Orthorhombic MgCd2Sc6Zn3 from first principles

MgCd2Sc6Zn3 was derived from MgSc2Zn (P4/mmm) by replacing 66.7% of the Mg by Cd in an ordered pattern.

How was it computed?
Structure relaxed by r2SCAN in a DFT program. Relaxed separately: the hybrid HSE06 and PBEsol.

Computing times, on virtual CPUs of a shared Intel Xeon server
Method | k-points | One run
r2SCAN | 7×4×7 | 4.7 min on 2 CPUs
PBEsol | 7×4×7 | 3.1 min on 1 CPU
HSE06 | 7×4×7 | 2.4 min on 8 CPUs
One run is the wall time to compute the 12-atom cell from scratch, at fixed geometry with those k-points, plus any analysis of its bands, orbitals and charges, which differs between methods.

HSE06 tends to make a metal's bands too wide and its moments too large, so a GGA is often nearer to measurement. The density of states is a broadened average over interpolated bands, and can be 20% or more from the value at the Fermi level itself.

Where are the atoms?
The crystal is orthorhombic (Cmmm). Its primitive cell in POSCAR format:
MgCd2Sc6Zn3
1.0
-3.3929 -3.3929 0
0 0 -7.047
6.7884 -3.3955 0
Mg Cd Sc Zn
1 2 6 3
Direct
0.5 0 0
0.8388 0 0.6776
0.1612 0 0.3224
0 0.7266 0
0.3318 0.7293 0.6637
0.6682 0.7293 0.3363
0 0.2734 0
0.3318 0.2707 0.6637
0.6682 0.2707 0.3363
0.5 0.5 0
0.8343 0.5 0.6686
0.1657 0.5 0.3314

What does the calculation predict?
Formation energy (eV/atom): r2SCAN gives −0.337, HSE06 gives −0.324, PBEsol gives −0.309
Volume per atom (Å³): r2SCAN gives 20.29, HSE06 gives 20.58, PBEsol gives 19.72
Bulk modulus (GPa): PBEsol gives 74
Density of states within 0.4 eV of E_F (states/eV per atom): r2SCAN gives 0.78, HSE06 gives 0.58, PBEsol gives 0.89
Shear modulus (GPa): PBEsol gives 39
Debye temperature from elasticity (K): PBEsol gives 340

It has no band gap in r2SCAN, and the states at the Fermi level are mainly Sc d. It has none in HSE06 either.

What is known of its stability?
At 0 K, r2SCAN finds no imaginary vibration at the zone centre. Its r2SCAN energy of mixing from MgSc2Zn and CdSc2Zn in the P4/mmm structure is −4 meV/atom.